Relaxed structures: Ca3Ag3As2P

One point defect at a time was put into Ca3Ag3As2P: Ag-on-Ca antisite; Ag interstitial. The perfect cell has 27 atoms. Its lattice was held, and the atoms relaxed.

Ca3Ag3As2P (P31m), relaxed in PBEsol (VASP):
{"group": "P31m", "cell": {"a": 7.054, "c": 4.206}, "sites": [["Ag", "3c", 0, 0.2437, 0.0001], ["As", "2b", "1/3", "2/3", 0.9999], ["Ca", "3c", 0, 0.5911, 0.4999], ["P", "1a", 0, 0, 0.5]]}

A neutral Ag-on-Ca antisite in Ca3Ag3As2P (P31m), 27-atom cell, relaxed in PBEsol (VASP):
27
Lattice="7.054 0 4.2061 -3.527 6.109 4.2061 -3.527 -6.109 4.2061" pbc="T T T"
P 0.025 -0.043 2.102
Ag -0.875 1.516 4.148
Ag -0.859 -1.488 4.21
Ag 1.718 0 4.21
As -3.512 2.013 4.209
As 0.012 4.048 4.209
Ca -2.129 -3.61 6.311
Ca 1.455 -2.52 6.312
Ca -2.924 -0.057 6.31
P 0.005 -0.009 6.311
Ca 4.191 0.039 6.311
Ca 1.511 2.503 6.31
Ca -2.063 3.573 6.303
As 0.016 -4.079 8.412
As 3.525 -2.053 8.412
Ag -0.827 -1.504 8.433
Ag -5.342 -0.038 8.385
Ag 1.716 -0.036 8.433
Ag -0.849 1.471 8.384
As -3.53 2.018 8.414
As 0.017 4.066 8.414
Ag 2.703 4.607 8.385
Ag 2.649 -4.588 8.491
Ag 1.301 -2.253 10.507
Ca -2.9 -0.006 10.514
P -0.017 0.03 10.525
Ca 1.455 2.509 10.514

A neutral Ag interstitial in Ca3Ag3As2P (P31m), 27-atom cell, relaxed in PBEsol (VASP):
28
Lattice="7.054 0 4.2061 -3.527 6.109 4.2061 -3.527 -6.109 4.2061" pbc="T T T"
P 0.212 -0.07 2.118
Ag -0.849 -1.551 4.21
Ag -0.849 1.409 4.21
As 3.529 2.021 4.217
As -0.032 4.004 4.192
Ag 1.777 -0.071 4.254
Ca 4.547 -0.071 6.103
Ca 1.416 -2.708 6.234
P -0.17 -0.071 6.228
Ca 1.417 2.568 6.234
Ca -2.078 -3.624 6.314
Ca -2.079 3.482 6.314
Ca -2.827 -0.071 6.423
Ag 2.052 -0.069 7.06
Ag -5.371 -0.071 8.324
Ag 2.709 -4.527 8.4
As 3.481 -1.965 8.42
Ag -0.786 -1.506 8.428
Ag -0.787 1.365 8.428
As 3.481 1.823 8.421
As -3.559 1.964 8.399
As 0.002 3.947 8.423
Ag 2.709 4.386 8.4
Ag 1.625 -0.073 9.526
Ca -3.083 -0.071 10.521
Ca 1.423 -2.693 10.612
Ca 1.423 2.55 10.612
P -0.365 -0.071 10.75
